Crystal record: Ti2TaCo3 (Cm)

The starting structure is that of Ti (P6_3/mmc), with 1/2 of the Ti replaced by Co and 1/6 of the Ti replaced by Ta in one ordered arrangement.

How was it computed?
Structure relaxed by r2SCAN in our DFT code. Relaxed separately: PBEsol (our DFT code) and the machine-learned potential PET-OMat-S.

Computing times, on virtual CPUs of a shared Intel Xeon (Granite Rapids) server
Method | k-points | One run
r2SCAN (our DFT code) | 9×9×4 | 2.5 min on 8 CPUs
r2SCAN (VASP) | 9×9×4 | not given
PBEsol (our DFT code) | 9×9×4 | 75 s on 6 CPUs
r2SCAN (our DFT code, second run) | 9×9×4 | 5.2 min on 2 CPUs
PET-OMat-S | n/a | under 1 s on 1 CPU
One run is the wall time to compute the 12-atom cell from scratch, at fixed geometry with those k-points, plus any analysis of its bands, orbitals and charges, which differs between methods.

The properties listed below are for a state with no moment on Co. The density of states is a broadened average over interpolated bands, and can be 20% or more from the value at the Fermi level itself. The k-mesh alone can make changes of about 3% in the density of states, so its trend here is hardly resolved.

Where are the atoms?
data_Ti2TaCo3
_symmetry_space_group_name_H-M 'Cm'
_symmetry_Int_Tables_number 8
_cell_length_a 11.31
_cell_length_b 3.668
_cell_length_c 7.734
_cell_angle_alpha 90
_cell_angle_beta 91.27
_cell_angle_gamma 90
loop_
_atom_site_label
_atom_site_fract_x
_atom_site_fract_y
_atom_site_fract_z
Ti1 0.5998 0 0.6202
Ti2 0.103 0 0.8915
Ti3 0.7269 0 0.3337
Ti4 0.9334 0 0.1677
Co1 0.5759 0 0.1069
Co2 0.0835 0 0.3912
Co3 0.2505 0 0.1279
Co4 0.2529 0 0.6183
Co5 0.753 0 0.8849
Co6 0.4179 0 0.3735
Ta1 0.9059 0 0.5991
Ta2 0.3973 0 0.885

What does the calculation predict?
Property | r2SCAN | PBEsol | PET-OMat-S
Formation energy (eV/atom) | −0.045 | −0.189 | −0.166
Volume per atom (Å³) | 13.36 | 13.13 | 13.67
Bulk modulus (GPa) | n/a | n/a | 167
Density of states within 0.4 eV of E_F (states/eV per atom) | 0.88 | 0.99 | n/a

It has no band gap in r2SCAN, and the states at the Fermi level are mainly Co d and Ti d.

What is known of its stability?
At 0 K, PET-OMat-S finds no imaginary vibration in a supercell of 48 atoms.